Relaxed structures: Pb3SnZnTe5

In Pb3SnZnTe5, every Pb atom was replaced by Cd, Eu or Hg. Each began in the structure of Pb3SnZnTe5, and the atoms and the lattice relaxed within its symmetry.

Pb3SnZnTe5 (R3m), unstable to distortion according to a learned potential, relaxed in PBEsol (our DFT code):
{"group": "R3m", "cell": {"a": 4.422, "c": 54.265}, "sites": [["Pb", "3a", 0, 0, 0.1049], ["Pb", "3a", 0, 0, 0.2969], ["Pb", "3a", 0, 0, 0.701], ["Sn", "3a", 0, 0, 0.895], ["Te", "3a", 0, 0, 0.1953], ["Te", "3a", 0, 0, 0.4036], ["Te", "3a", 0, 0, 0.5951], ["Te", "3a", 0, 0, 0.8085], ["Te", "3a", 0, 0, 0.9994], ["Zn", "3a", 0, 0, 0.5004]]}

Pb3SnZnTe5 (R3m), unstable to distortion according to a learned potential, relaxed in LDA (SIESTA):
{"group": "R3m", "cell": {"a": 4.404, "c": 53.997}, "sites": [["Pb", "3a", 0, 0, 0.1049], ["Pb", "3a", 0, 0, 0.2972], ["Pb", "3a", 0, 0, 0.7012], ["Sn", "3a", 0, 0, 0.8952], ["Te", "3a", 0, 0, 0.1948], ["Te", "3a", 0, 0, 0.4034], ["Te", "3a", 0, 0, 0.5952], ["Te", "3a", 0, 0, 0.8081], ["Te", "3a", 0, 0, 0.9993], ["Zn", "3a", 0, 0, 0.5007]]}

Hg3SnZnTe5 (R3m), unstable to distortion according to a learned potential, relaxed in PBEsol (our DFT code):
{"group": "R3m", "cell": {"a": 4.206, "c": 52.604}, "sites": [["Hg", "3a", 0, 0, 0.2986], ["Hg", "3a", 0, 0, 0.6982], ["Hg", "3a", 0, 0, 0.899], ["Sn", "3a", 0, 0, 0.1021], ["Te", "3a", 0, 0, 0.1957], ["Te", "3a", 0, 0, 0.4005], ["Te", "3a", 0, 0, 0.5988], ["Te", "3a", 0, 0, 0.8042], ["Te", "3a", 0, 0, 0.9995], ["Zn", "3a", 0, 0, 0.5035]]}

Hg3SnZnTe5 (R3m), unstable to distortion according to a learned potential, relaxed in LDA (SIESTA):
{"group": "R3m", "cell": {"a": 4.184, "c": 52.099}, "sites": [["Hg", "3a", 0, 0, 0.2985], ["Hg", "3a", 0, 0, 0.6982], ["Hg", "3a", 0, 0, 0.8988], ["Sn", "3a", 0, 0, 0.102], ["Te", "3a", 0, 0, 0.197], ["Te", "3a", 0, 0, 0.3996], ["Te", "3a", 0, 0, 0.5987], ["Te", "3a", 0, 0, 0.8049], ["Te", "3a", 0, 0, 0.9994], ["Zn", "3a", 0, 0, 0.503]]}

Hg3SnZnTe5 (R3m), held on the lattice of Pb3SnZnTe5, relaxed in PBEsol (our DFT code) (doubtful: a control may not isolate what it is meant to, or may not be quite as described):
{"group": "R3m", "cell": {"a": 4.419, "c": 54.302}, "sites": [["Hg", "3a", 0, 0, 0.3024], ["Hg", "3a", 0, 0, 0.6973], ["Hg", "3a", 0, 0, 0.9092], ["Sn", "3a", 0, 0, 0.0965], ["Te", "3a", 0, 0, 0.1934], ["Te", "3a", 0, 0, 0.3951], ["Te", "3a", 0, 0, 0.6002], ["Te", "3a", 0, 0, 0.7933], ["Te", "3a", 0, 0, 0.999], ["Zn", "3a", 0, 0, 0.5137]]}
